Relaxed structures: TiCrB4

The amount of C in TiCrB4 was varied, by putting it in place of one B atom in cells of 24 and 6 atoms. In each cell the atoms and the lattice relaxed.

TiCrB4 (P6/mmm), spin-polarized, relaxed in AM05 (Quantum ESPRESSO):
{"group": "P6/mmm", "cell": {"a": 2.994, "c": 6.021}, "sites": [["B", "4h", "1/3", "2/3", 0.24], ["Cr", "1a", 0, 0, 0], ["Ti", "1b", 0, 0, 0.5]]}

C substituting for B in TiCrB4 (P6/mmm), 6.25% C, spin-polarized, relaxed in r2SCAN (VASP):
{"group": "P3m1", "cell": {"a": 6.008, "c": 6.283}, "sites": [["B", "1a", 0, 0, 0.2431], ["B", "1c", "2/3", "1/3", 0.2417], ["B", "1c", "2/3", "1/3", 0.7576], ["B", "3d", 0.1627, 0.3255, 0.7575], ["B", "3d", 0.1668, 0.3335, 0.243], ["B", "3d", 0.5001, 0.0001, 0.2432], ["B", "3d", 0.5005, 0.001, 0.7574], ["C", "1a", 0, 0, 0.7507], ["Cr", "1b", "1/3", "2/3", 0.9991], ["Cr", "3d", 0.3333, 0.1667, 0.0036], ["Ti", "1b", "1/3", "2/3", 0.4999], ["Ti", "3d", 0.3339, 0.1669, 0.4979]]}

C substituting for B in TiCrB4 (P6/mmm), 6.25% C, spin-polarized, relaxed in PBEsol (GPAW):
{"group": "P3m1", "cell": {"a": 5.974, "c": 6.098}, "sites": [["B", "1a", 0, 0, 0.2411], ["B", "1c", "2/3", "1/3", 0.2395], ["B", "1c", "2/3", "1/3", 0.7598], ["B", "3d", 0, 0.5, 0.2408], ["B", "3d", 0.1624, 0.3249, 0.7599], ["B", "3d", 0.1667, 0.3334, 0.241], ["B", "3d", 0.5002, 0.0004, 0.7599], ["C", "1a", 0, 0, 0.7511], ["Cr", "1b", "1/3", "2/3", 0.0001], ["Cr", "3d", 0.3335, 0.1668, 0.0022], ["Ti", "1b", "1/3", "2/3", 0.5013], ["Ti", "3d", 0.3335, 0.1667, 0.4988]]}

C substituting for B in TiCrB4 (P6/mmm), 25% C, spin-polarized, relaxed in r2SCAN (VASP):
6
Lattice="2.9294 0 0 -1.4647 2.5369 0 0 0 6.5954" pbc="T T T"
Cr 0 0 0.075
B 1.465 0.846 1.623
B 0 1.691 1.633
Ti 0 0 3.239
C 0 1.691 4.932
B 1.465 0.846 4.986

C substituting for B in TiCrB4 (P6/mmm), 25% C, spin-polarized, relaxed in PBEsol (GPAW):
6
Lattice="2.924 0 0 -1.462 2.5323 0 0 0 6.3126" pbc="T T T"
Cr 0 0 0.061
B 1.462 0.844 1.523
B 0 1.688 1.531
Ti 0 0 3.119
C 0 1.688 4.747
B 1.462 0.844 4.801
